Relaxed structures: Pd9Cu2Bi

In Pd9Cu2Bi, one Pd atom in 18 (site 2 of 4) was replaced by Ni, Pt or Au. All runs used one cell of 24 atoms, in which the atoms and the lattice relaxed.

Pd9Cu2Bi (P4/mmm), relaxed in r2SCAN (our DFT code):
{"group": "P4/mmm", "cell": {"a": 3.988, "c": 11.443}, "sites": [["Bi", "1c", 0.5, 0.5, 0], ["Cu", "2h", 0.5, 0.5, 0.3436], ["Pd", "1a", 0, 0, 0], ["Pd", "2e", 0, 0.5, 0.5], ["Pd", "2g", 0, 0, 0.3418], ["Pd", "4i", 0, 0.5, 0.1825]]}

Pd9Cu2Bi (P4/mmm), relaxed in PBEsol (our DFT code):
{"group": "P4/mmm", "cell": {"a": 3.941, "c": 11.452}, "sites": [["Bi", "1c", 0.5, 0.5, 0], ["Cu", "2h", 0.5, 0.5, 0.3434], ["Pd", "1a", 0, 0, 0], ["Pd", "2e", 0, 0.5, 0.5], ["Pd", "2g", 0, 0, 0.3416], ["Pd", "4i", 0, 0.5, 0.1824]]}

Pd9Cu2Bi (P4/mmm), relaxed in SG4 (VASP):
{"group": "P4/mmm", "cell": {"a": 3.941, "c": 11.435}, "sites": [["Bi", "1c", 0.5, 0.5, 0], ["Cu", "2h", 0.5, 0.5, 0.3432], ["Pd", "1a", 0, 0, 0], ["Pd", "2e", 0, 0.5, 0.5], ["Pd", "2g", 0, 0, 0.3416], ["Pd", "4i", 0, 0.5, 0.1821]]}

Pd9Cu2Bi (P4/mmm), relaxed in HSE06 (our DFT code):
{"group": "P4/mmm", "cell": {"a": 4.047, "c": 11.143}, "sites": [["Bi", "1c", 0.5, 0.5, 0], ["Cu", "2h", 0.5, 0.5, 0.3431], ["Pd", "1a", 0, 0, 0], ["Pd", "2e", 0, 0.5, 0.5], ["Pd", "2g", 0, 0, 0.342], ["Pd", "4i", 0, 0.5, 0.1802]]}

Pd9Cu2Bi (P4/mmm), relaxed in HSE12 (our DFT code):
{"group": "P4/mmm", "cell": {"a": 4.055, "c": 11.076}, "sites": [["Bi", "1c", 0.5, 0.5, 0], ["Cu", "2h", 0.5, 0.5, 0.3428], ["Pd", "1a", 0, 0, 0], ["Pd", "2e", 0, 0.5, 0.5], ["Pd", "2g", 0, 0, 0.3419], ["Pd", "4i", 0, 0.5, 0.1796]]}

Ni substituting for Pd (site 2 of 4) in Pd9Cu2Bi (P4/mmm), 1 in 18, spin-polarized, relaxed in r2SCAN (our DFT code):
{"group": "Fmmm", "cell": {"a": 7.888, "b": 8.026, "c": 22.807}, "sites": [["Bi", "8c", 0, 0.25, 0.25], ["Cu", "16m", 0, 0.2494, 0.0772], ["Ni", "4a", 0, 0, 0], ["Pd", "4b", 0, 0, 0.5], ["Pd", "8d", 0.25, 0, 0.25], ["Pd", "8e", 0.25, 0.25, 0], ["Pd", "8i", 0, 0, 0.1598], ["Pd", "8i", 0, 0, 0.3435], ["Pd", "16j", 0.25, 0.25, 0.1575], ["Pd", "16n", 0.2391, 0, 0.0769]]}

Ni substituting for Pd (site 2 of 4) in Pd9Cu2Bi (P4/mmm), 1 in 18, spin-polarized, relaxed in PBEsol (our DFT code):
{"group": "Fmmm", "cell": {"a": 7.8, "b": 7.922, "c": 22.79}, "sites": [["Bi", "8c", 0, 0.25, 0.25], ["Cu", "16m", 0, 0.2481, 0.077], ["Ni", "4a", 0, 0, 0], ["Pd", "4b", 0, 0, 0.5], ["Pd", "8d", 0.25, 0, 0.25], ["Pd", "8e", 0.25, 0.25, 0], ["Pd", "8i", 0, 0, 0.1596], ["Pd", "8i", 0, 0, 0.3434], ["Pd", "16j", 0.25, 0.25, 0.1577], ["Pd", "16n", 0.241, 0, 0.0773]]}

Pt substituting for Pd (site 2 of 4) in Pd9Cu2Bi (P4/mmm), 1 in 18, relaxed in r2SCAN (our DFT code):
{"group": "Fmmm", "cell": {"a": 7.936, "b": 7.956, "c": 23.076}, "sites": [["Bi", "8c", 0, 0.25, 0.25], ["Cu", "16m", 0, 0.2495, 0.0782], ["Pd", "4b", 0, 0, 0.5], ["Pd", "8d", 0.25, 0, 0.25], ["Pd", "8e", 0.25, 0.25, 0], ["Pd", "8i", 0, 0, 0.1594], ["Pd", "8i", 0, 0, 0.3418], ["Pd", "16j", 0.25, 0.25, 0.1589], ["Pd", "16n", 0.2488, 0, 0.0792], ["Pt", "4a", 0, 0, 0]]}

Pt substituting for Pd (site 2 of 4) in Pd9Cu2Bi (P4/mmm), 1 in 18, relaxed in PBEsol (our DFT code):
{"group": "Fmmm", "cell": {"a": 7.857, "b": 7.868, "c": 23.036}, "sites": [["Bi", "8c", 0, 0.25, 0.25], ["Cu", "16m", 0, 0.2498, 0.0784], ["Pd", "4b", 0, 0, 0.5], ["Pd", "8d", 0.25, 0, 0.25], ["Pd", "8e", 0.25, 0.25, 0], ["Pd", "8i", 0, 0, 0.1594], ["Pd", "8i", 0, 0, 0.3416], ["Pd", "16j", 0.25, 0.25, 0.1589], ["Pd", "16n", 0.249, 0, 0.0793], ["Pt", "4a", 0, 0, 0]]}

Au substituting for Pd (site 2 of 4) in Pd9Cu2Bi (P4/mmm), 1 in 18, relaxed in r2SCAN (our DFT code):
{"group": "Fmmm", "cell": {"a": 7.993, "b": 8.016, "c": 22.889}, "sites": [["Au", "4a", 0, 0, 0], ["Bi", "8d", 0.25, 0, 0.25], ["Cu", "16n", 0.2481, 0, 0.421], ["Pd", "4b", 0, 0, 0.5], ["Pd", "8c", 0, 0.25, 0.25], ["Pd", "8e", 0.25, 0.25, 0], ["Pd", "8i", 0, 0, 0.1588], ["Pd", "8i", 0, 0, 0.3402], ["Pd", "16j", 0.25, 0.25, 0.1592], ["Pd", "16m", 0, 0.2468, 0.4202]]}

Au substituting for Pd (site 2 of 4) in Pd9Cu2Bi (P4/mmm), 1 in 18, relaxed in PBEsol (our DFT code):
{"group": "Fmmm", "cell": {"a": 7.907, "b": 7.911, "c": 22.904}, "sites": [["Au", "4a", 0, 0, 0], ["Bi", "8d", 0.25, 0, 0.25], ["Cu", "16n", 0.2484, 0, 0.421], ["Pd", "4b", 0, 0, 0.5], ["Pd", "8c", 0, 0.25, 0.25], ["Pd", "8e", 0.25, 0.25, 0], ["Pd", "8i", 0, 0, 0.1588], ["Pd", "8i", 0, 0, 0.3402], ["Pd", "16j", 0.25, 0.25, 0.1592], ["Pd", "16m", 0, 0.247, 0.4201]]}

Au substituting for Pd (site 2 of 4) in Pd9Cu2Bi (P4/mmm), 1 in 18, relaxed in SG4 (VASP):
{"group": "Fmmm", "cell": {"a": 7.906, "b": 7.909, "c": 22.88}, "sites": [["Au", "4a", 0, 0, 0], ["Bi", "8d", 0.25, 0, 0.25], ["Cu", "16n", 0.2485, 0, 0.4209], ["Pd", "4b", 0, 0, 0.5], ["Pd", "8c", 0, 0.25, 0.25], ["Pd", "8e", 0.25, 0.25, 0], ["Pd", "8i", 0, 0, 0.1589], ["Pd", "8i", 0, 0, 0.3401], ["Pd", "16j", 0.25, 0.25, 0.1593], ["Pd", "16m", 0, 0.2471, 0.4201]]}

Au substituting for Pd (site 2 of 4) in Pd9Cu2Bi (P4/mmm), 1 in 18, relaxed in HSE06 (our DFT code):
{"group": "Fmmm", "cell": {"a": 8.035, "b": 8.159, "c": 22.442}, "sites": [["Au", "4a", 0, 0, 0], ["Bi", "8d", 0.25, 0, 0.25], ["Cu", "16n", 0.2478, 0, 0.4206], ["Pd", "4b", 0, 0, 0.5], ["Pd", "8c", 0, 0.25, 0.25], ["Pd", "8e", 0.25, 0.25, 0], ["Pd", "8i", 0, 0, 0.1603], ["Pd", "8i", 0, 0, 0.3386], ["Pd", "16j", 0.25, 0.25, 0.1605], ["Pd", "16m", 0, 0.2471, 0.42]]}

Au substituting for Pd (site 2 of 4) in Pd9Cu2Bi (P4/mmm), 1 in 18, relaxed in HSE12 (our DFT code):
{"group": "Fmmm", "cell": {"a": 7.987, "b": 8.201, "c": 22.434}, "sites": [["Au", "4a", 0, 0, 0], ["Bi", "8d", 0.25, 0, 0.25], ["Cu", "16n", 0.2475, 0, 0.4204], ["Pd", "4b", 0, 0, 0.5], ["Pd", "8c", 0, 0.25, 0.25], ["Pd", "8e", 0.25, 0.25, 0], ["Pd", "8i", 0, 0, 0.1609], ["Pd", "8i", 0, 0, 0.3383], ["Pd", "16j", 0.25, 0.25, 0.1608], ["Pd", "16m", 0, 0.2481, 0.42]]}
